Relaxed structures: GaIn2BN4

In GaIn2BN4 at 4 GPa, every N atom was replaced by P or As. Each began in the structure of GaIn2BN4, and the atoms and the lattice relaxed at 4 GPa within its symmetry.

GaIn2BP4 (Cm), at 4 GPa, relaxed in PBE (VASP):
{"group": "Cm", "cell": {"a": 14.31, "b": 3.789, "c": 6.572, "beta": 116.49}, "sites": [["B", "2a", 0.4977, 0.5, 0.6532], ["Ga", "2a", 0.4999, 0, 0.1705], ["In", "2a", 0.238, 0.5, 0.0787], ["In", "2a", 0.2529, 0, 0.585], ["P", "2a", 0.0427, 0.5, 0.8461], ["P", "2a", 0.0554, 0, 0.419], ["P", "2a", 0.3213, 0, 0.9948], ["P", "2a", 0.3421, 0.5, 0.5028]]}

GaIn2BAs4 (Cm), at 4 GPa, relaxed in PBE (VASP):
{"group": "Cm", "cell": {"a": 14.893, "b": 3.944, "c": 6.844, "beta": 116.57}, "sites": [["As", "2a", 0.1599, 0, 0.4987], ["As", "2a", 0.1787, 0.5, 0.003], ["As", "2a", 0.4437, 0.5, 0.5831], ["As", "2a", 0.4573, 0, 0.1545], ["B", "2a", 0.002, 0, 0.3468], ["Ga", "2a", 0.4991, 0, 0.8306], ["In", "2a", 0.2467, 0.5, 0.412], ["In", "2a", 0.2625, 0, 0.9213]]}
